Computed properties of Nb2CSb (P63/mmc)

This crystal was built from Nb2CAs (P63/mmc) by replacing As by Sb.

Method
The geometry is from r2SCAN (our DFT code, 500 eV cutoff) under symmetry constraints. Values from PBEsol (our DFT code) and the machine-learned potential MACE-MPA-0 follow a separate relaxation.

Computing times, on virtual CPUs of a shared Intel Xeon (Granite Rapids) server
Method | k-points | One run
r2SCAN (our DFT code) | 12×12×3 | 52 s on 1 CPU
r2SCAN (VASP) | 12×12×3 | not given
PBEsol (our DFT code) | 12×12×3 | 45 s on 1 CPU
SCAN (VASP) | 12×12×3 | not given
MACE-MPA-0 | n/a | under 1 s on 1 CPU
One run is the wall time to compute the 8-atom cell from scratch, at fixed geometry with those k-points, plus any analysis of its bands, orbitals and charges, which differs between methods.

The formation energy's elemental references include diamond-cubic C. The density of states is a broadened average over interpolated bands, and can be 20% or more from the value at the Fermi level itself.

Structure
data_Nb2CSb
_symmetry_space_group_name_H-M 'P63/mmc'
_symmetry_Int_Tables_number 194
_cell_length_a 3.385
_cell_length_b 3.385
_cell_length_c 12.874
_cell_angle_alpha 90
_cell_angle_beta 90
_cell_angle_gamma 120
loop_
_atom_site_label
_atom_site_fract_x
_atom_site_fract_y
_atom_site_fract_z
C1 0 0 0
Sb1 0.6667 0.3333 0.25
Nb1 0.3333 0.6667 0.0844

Properties
Property | r2SCAN | PBEsol | MACE-MPA-0
Formation energy (eV/atom) | −0.506 | −0.503 | −0.463
Volume per atom (Å³) | 15.97 | 15.52 | 16.11
Bulk modulus (GPa) | n/a | 190 | 195
Density of states at E_F (states/eV per atom) | 0.51 | 0.56 | n/a
Shear modulus (GPa) | n/a | 81 | 78

It has no band gap in r2SCAN, and the states at the Fermi level are mainly Nb d.

Experiment
The measured lattice constant a is 3.329 Å (Ding et al., 2023), while r2SCAN gives 3.385 Å. The measured lattice constant c is 13.21 Å (Ding et al., 2023), while r2SCAN gives 12.874 Å. The measured volume per atom is 15.85 Å³ (Ding et al., 2023), while r2SCAN gives 15.97 Å³.

Stability
At 0 K, r2SCAN finds no imaginary vibration at the zone centre.